Crystal record: YRh2GeAs (I4mm)

This crystal was derived from YRu2GeP (I4mm) by replacing P by As, then replacing Ru by Rh.

Structure relaxed by r2SCAN in our DFT code. Relaxed separately: the hybrid HSE06 (our DFT code), PBEsol (our DFT code) and the machine-learned potential MACE-MPA-0.

Computing times, on virtual CPUs of a shared Intel Xeon server
Method | k-points | One run
r2SCAN (our DFT code) | 9×9×9 | 64 s on 1 CPU
PBEsol (our DFT code) | 9×9×9 | 53 s on 1 CPU
r2SCAN+SOC (our DFT code) | 9×9×9 | 1.9 min on 1 CPU
HSE06 (our DFT code) | 7×7×7 | 50 s on 4 CPUs
MACE-MPA-0 | n/a | under 1 s on 1 CPU
PBEsol+DMFT (w2dynamics) | 12×12×12 | not given
One run is the wall time to compute the 5-atom cell from scratch, at fixed geometry with those k-points, plus any analysis of its bands, orbitals and charges, which differs between methods. DMFT's k-points and times are for primitive cells, which can have fewer atoms, and one run covers its bands and all the iterations of its loop.

HSE06 tends to make a metal's bands too wide and its moments too large, so a GGA is often nearer to measurement. The density of states is a broadened average over interpolated bands, and can be 20% or more from the value at the Fermi level itself.

The crystal is tetragonal (I4mm). Its primitive cell in fractional coordinates:
a, b, c = 4.098, 4.098, 5.923 Å; α, β, γ = 110.24°, 110.24°, 90°
As 0.3837 0.3837 0.7674
Ge 0.6227 0.6227 0.2454
Y 0.0006 0.0006 0.0012
Rh 0.7496 0.2496 0.4992
Rh 0.2496 0.7496 0.4992

Property | r2SCAN | HSE06 | PBEsol | MACE-MPA-0
Formation energy (eV/atom) | −0.964 | −1.110 | −0.923 | −0.904
Volume per atom (Å³) | 17.35 | 17.11 | 17.00 | 17.76
Bulk modulus (GPa) | n/a | 153 | 149 | 124
Density of states at E_F (states/eV per atom) | 0.55 | 0.36 | 0.56 | n/a
Shear modulus (GPa) | n/a | 73 | 64 | 43
Debye temperature from elasticity (K) | n/a | 377 | 351 | 291
Highest phonon at Γ (cm⁻¹) | 275 | 296 | 287 | 255

It has no band gap in r2SCAN, and the states at the Fermi level are mainly Rh d and Y d. It has none in HSE06 either. RPA@r2SCAN in the program VASP has no result, as it didn't converge within the allowed steps. Dynamical mean-field theory (PBEsol+DMFT in w2dynamics; U = 4.5 eV and J = 0.67 eV on Rh d; a static U of 2 eV on As p) describes the paramagnet at 600 K. Such results depend on U and J, and some true Mott insulators stay metals. The paramagnet is a Fermi liquid. It has a mass enhancement of 1.1 and no large unscreened d moment.

At 0 K, r2SCAN finds no imaginary vibration at the zone centre.